Relaxed structures: WMoSe3Te

In WMoSe3Te, one W atom in 4 was replaced by Nb, In or Ta. All runs used one cell of 24 atoms, in which the atoms and the lattice relaxed.

WMoSe3Te (P3m1), relaxed in r2SCAN+D3(BJ) (VASP):
{"group": "P3m1", "cell": {"a": 3.358, "c": 13.286}, "sites": [["Mo", "1b", "1/3", "2/3", 0.2545], ["Se", "1b", "1/3", "2/3", 0.6163], ["Se", "1c", "2/3", "1/3", 0.1312], ["Se", "1c", "2/3", "1/3", 0.378], ["Te", "1b", "1/3", "2/3", 0.8809], ["W", "1c", "2/3", "1/3", 0.7391]]}

Nb substituting for W in WMoSe3Te (P3m1), 1 in 4, spin-polarized, relaxed in r2SCAN+D3(BJ) (VASP):
{"group": "P3m1", "cell": {"a": 6.765, "c": 13.18}, "sites": [["Mo", "1b", "1/3", "2/3", 0.2564], ["Mo", "3d", 0.3334, 0.1667, 0.2562], ["Nb", "1a", 0, 0, 0.7363], ["Se", "1a", 0, 0, 0.1324], ["Se", "1a", 0, 0, 0.3797], ["Se", "1b", "1/3", "2/3", 0.6167], ["Se", "3d", 0.0002, 0.5001, 0.1324], ["Se", "3d", 0.3375, 0.1688, 0.6131], ["Se", "3d", 0.5001, 0.0002, 0.3799], ["Te", "1b", "1/3", "2/3", 0.8773], ["Te", "3d", 0.336, 0.168, 0.8817], ["W", "3d", 0.5023, 0.0046, 0.737]]}

Nb substituting for W in WMoSe3Te (P3m1), 1 in 4, spin-polarized, relaxed in PBE+D3(BJ) (VASP):
{"group": "P3m1", "cell": {"a": 6.71, "c": 12.878}, "sites": [["Mo", "1b", "1/3", "2/3", 0.2555], ["Mo", "3d", 0.3334, 0.1667, 0.2552], ["Nb", "1a", 0, 0, 0.7373], ["Se", "1a", 0, 0, 0.1271], ["Se", "1a", 0, 0, 0.383], ["Se", "1b", "1/3", "2/3", 0.6129], ["Se", "3d", 0.0003, 0.5001, 0.1271], ["Se", "3d", 0.3368, 0.1684, 0.6093], ["Se", "3d", 0.5001, 0.0002, 0.3831], ["Te", "1b", "1/3", "2/3", 0.8835], ["Te", "3d", 0.3355, 0.1678, 0.8877], ["W", "3d", 0.5022, 0.0045, 0.7379]]}

In substituting for W in WMoSe3Te (P3m1), 1 in 4, relaxed in r2SCAN+D3(BJ) (VASP):
{"group": "P3m1", "cell": {"a": 6.787, "c": 13.32}, "sites": [["In", "1a", 0, 0, 0.7245], ["Mo", "1b", "1/3", "2/3", 0.2556], ["Mo", "3d", 0.3335, 0.1668, 0.2559], ["Se", "1a", 0, 0, 0.1339], ["Se", "1a", 0, 0, 0.3781], ["Se", "1b", "1/3", "2/3", 0.6219], ["Se", "3d", 0.0003, 0.5001, 0.1336], ["Se", "3d", 0.0004, 0.5002, 0.3781], ["Se", "3d", 0.3582, 0.1791, 0.6089], ["Te", "1b", "1/3", "2/3", 0.8763], ["Te", "3d", 0.3466, 0.1733, 0.8881], ["W", "3d", 0.5028, 0.0056, 0.7387]]}

In substituting for W in WMoSe3Te (P3m1), 1 in 4, relaxed in PBE+D3(BJ) (VASP):
{"group": "P3m1", "cell": {"a": 6.728, "c": 13.031}, "sites": [["In", "1a", 0, 0, 0.7258], ["Mo", "1b", "1/3", "2/3", 0.2547], ["Mo", "3d", 0.3337, 0.1668, 0.255], ["Se", "1a", 0, 0, 0.1292], ["Se", "1a", 0, 0, 0.3814], ["Se", "1b", "1/3", "2/3", 0.6178], ["Se", "3d", 0.0004, 0.5002, 0.1286], ["Se", "3d", 0.0005, 0.5003, 0.3813], ["Se", "3d", 0.3594, 0.1797, 0.6042], ["Te", "1b", "1/3", "2/3", 0.8822], ["Te", "3d", 0.3452, 0.1726, 0.8945], ["W", "3d", 0.5027, 0.0055, 0.7392]]}

Ta substituting for W in WMoSe3Te (P3m1), 1 in 4, spin-polarized, relaxed in r2SCAN+D3(BJ) (VASP):
{"group": "P3m1", "cell": {"a": 6.765, "c": 13.185}, "sites": [["Mo", "1b", "1/3", "2/3", 0.2562], ["Mo", "3d", 0.3334, 0.1667, 0.256], ["Se", "1a", 0, 0, 0.1323], ["Se", "1a", 0, 0, 0.3795], ["Se", "1b", "1/3", "2/3", 0.6158], ["Se", "3d", 0.0002, 0.5001, 0.1324], ["Se", "3d", 0.3373, 0.1686, 0.6138], ["Se", "3d", 0.5001, 0.0002, 0.3797], ["Ta", "1a", 0, 0, 0.7359], ["Te", "1b", "1/3", "2/3", 0.8787], ["Te", "3d", 0.3359, 0.1679, 0.8813], ["W", "3d", 0.5008, 0.0016, 0.7374]]}

Ta substituting for W in WMoSe3Te (P3m1), 1 in 4, spin-polarized, relaxed in PBE+D3(BJ) (VASP):
{"group": "P3m1", "cell": {"a": 6.713, "c": 12.882}, "sites": [["Mo", "1b", "1/3", "2/3", 0.2553], ["Mo", "3d", 0.3334, 0.1667, 0.255], ["Se", "1a", 0, 0, 0.127], ["Se", "1a", 0, 0, 0.3828], ["Se", "1b", "1/3", "2/3", 0.612], ["Se", "3d", 0.0002, 0.5001, 0.1271], ["Se", "3d", 0.3371, 0.1686, 0.6098], ["Se", "3d", 0.5001, 0.0003, 0.3829], ["Ta", "1a", 0, 0, 0.7369], ["Te", "1b", "1/3", "2/3", 0.8849], ["Te", "3d", 0.3357, 0.1679, 0.8874], ["W", "3d", 0.5008, 0.0015, 0.7382]]}
